Relaxed structures: Zn4SSe2Te

In Zn4SSe2Te, every Zn atom was replaced by Mg, Cd or Hg. Each began in the structure of Zn4SSe2Te, and the atoms and the lattice relaxed within its symmetry.

Zn4SSe2Te (R3m), relaxed in r2SCAN (VASP):
{"group": "R3m", "cell": {"a": 4.041, "c": 39.558}, "sites": [["S", "3a", 0, 0, 0.8128], ["Se", "3a", 0, 0, 0.0667], ["Se", "3a", 0, 0, 0.5583], ["Te", "3a", 0, 0, 0.3118], ["Zn", "3a", 0, 0, 0.0051], ["Zn", "3a", 0, 0, 0.2452], ["Zn", "3a", 0, 0, 0.4962], ["Zn", "3a", 0, 0, 0.7538]]}

Zn4SSe2Te (R3m), relaxed in PBEsol (VASP):
{"group": "R3m", "cell": {"a": 4.017, "c": 39.365}, "sites": [["S", "3a", 0, 0, 0.8129], ["Se", "3a", 0, 0, 0.0667], ["Se", "3a", 0, 0, 0.5583], ["Te", "3a", 0, 0, 0.3117], ["Zn", "3a", 0, 0, 0.0052], ["Zn", "3a", 0, 0, 0.2453], ["Zn", "3a", 0, 0, 0.4961], ["Zn", "3a", 0, 0, 0.7538]]}

Mg4SSe2Te (R3m), relaxed in PBEsol (VASP):
{"group": "R3m", "cell": {"a": 4.227, "c": 41.639}, "sites": [["Mg", "3a", 0, 0, 0.0059], ["Mg", "3a", 0, 0, 0.2443], ["Mg", "3a", 0, 0, 0.4959], ["Mg", "3a", 0, 0, 0.7544], ["S", "3a", 0, 0, 0.8131], ["Se", "3a", 0, 0, 0.0676], ["Se", "3a", 0, 0, 0.5577], ["Te", "3a", 0, 0, 0.311]]}

Cd4SSe2Te (R3m), relaxed in r2SCAN (VASP):
{"group": "R3m", "cell": {"a": 4.368, "c": 42.848}, "sites": [["Cd", "3a", 0, 0, 0.005], ["Cd", "3a", 0, 0, 0.2454], ["Cd", "3a", 0, 0, 0.4963], ["Cd", "3a", 0, 0, 0.7536], ["S", "3a", 0, 0, 0.8132], ["Se", "3a", 0, 0, 0.0667], ["Se", "3a", 0, 0, 0.5584], ["Te", "3a", 0, 0, 0.3114]]}

Cd4SSe2Te (R3m), relaxed in PBEsol (VASP):
{"group": "R3m", "cell": {"a": 4.329, "c": 42.509}, "sites": [["Cd", "3a", 0, 0, 0.005], ["Cd", "3a", 0, 0, 0.2455], ["Cd", "3a", 0, 0, 0.4962], ["Cd", "3a", 0, 0, 0.7537], ["S", "3a", 0, 0, 0.8132], ["Se", "3a", 0, 0, 0.0667], ["Se", "3a", 0, 0, 0.5584], ["Te", "3a", 0, 0, 0.3114]]}

Hg4SSe2Te (R3m), relaxed in PBEsol (VASP):
{"group": "R3m", "cell": {"a": 4.362, "c": 42.88}, "sites": [["Hg", "3a", 0, 0, 0.0049], ["Hg", "3a", 0, 0, 0.2459], ["Hg", "3a", 0, 0, 0.4961], ["Hg", "3a", 0, 0, 0.7536], ["S", "3a", 0, 0, 0.8132], ["Se", "3a", 0, 0, 0.0662], ["Se", "3a", 0, 0, 0.5585], ["Te", "3a", 0, 0, 0.3114]]}
